Crystal record: La2Sc4InGa5 (I4/mmm)

La2Sc4InGa5 was built from LaSc2In3 (P4/mmm) by replacing 83.3% of the In by Ga in an ordered pattern.

Method
The geometry is from r2SCAN (our DFT code, 500 eV cutoff) under symmetry constraints. Single-point runs followed with vdW-DF-cx (VASP). Values from PBEsol (our DFT code) and the machine-learned potential PET-OMat-S follow a separate relaxation.

Computing times, on virtual CPUs of a shared Intel Xeon server
Method | k-points | One run
r2SCAN (our DFT code) | 6×6×6 | 2.1 min on 1 CPU
PBEsol (our DFT code) | 6×6×6 | 81 s on 1 CPU
vdW-DF-cx (VASP) | 6×6×6 | not given
r2SCAN+SOC (our DFT code) | 6×6×6 | 2.4 min on 4 CPUs
PET-OMat-S | n/a | 1 s on 1 CPU
One run is the wall time to compute the 12-atom cell from scratch, at fixed geometry with those k-points, plus any analysis of its bands, orbitals and charges, which differs between methods.

The density of states is a broadened average over interpolated bands, and can be 20% or more from the value at the Fermi level itself.

Structure
The crystal is tetragonal (I4/mmm). Its primitive cell in extended XYZ format, in Å:
12
Lattice="-3.5095 3.5095 0 -3.5095 -3.5095 0 3.5095 0 10.6109" pbc="T T T"
Sc 0 0 3.618
Sc -3.51 0 3.618
Sc 0 0 6.993
Sc -3.51 0 6.993
Ga -1.755 -1.755 5.305
Ga -1.755 -1.755 2.123
Ga -1.755 1.755 2.111
Ga -1.755 -1.755 8.488
Ga -1.755 1.755 8.5
In -1.755 1.755 5.305
La 0 0 0
La -3.51 0 0

Stability
At 0 K, r2SCAN finds no imaginary vibration at the zone centre. Its r2SCAN energy of mixing from LaSc2In3 and LaSc2Ga3 in the P4/mmm structure is +14 meV/atom.

Properties
Property | r2SCAN | PBEsol | PET-OMat-S | vdW-DF-cx
Formation energy (eV/atom) | −0.618 | −0.586 | −0.542 | n/a
Volume per atom (Å³) | 21.78 | 21.04 | 22.03 | n/a
Bulk modulus (GPa) | n/a | 73 | 65 | n/a
Density of states within 0.4 eV of E_F (states/eV per atom) | 0.54 | 0.59 | n/a | 0.63
Shear modulus (GPa) | n/a | 35 | 23 | n/a
Debye temperature from elasticity (K) | n/a | 288 | 240 | n/a

It has no band gap in r2SCAN, and the states at the Fermi level are mainly Sc d, La d and Ga p.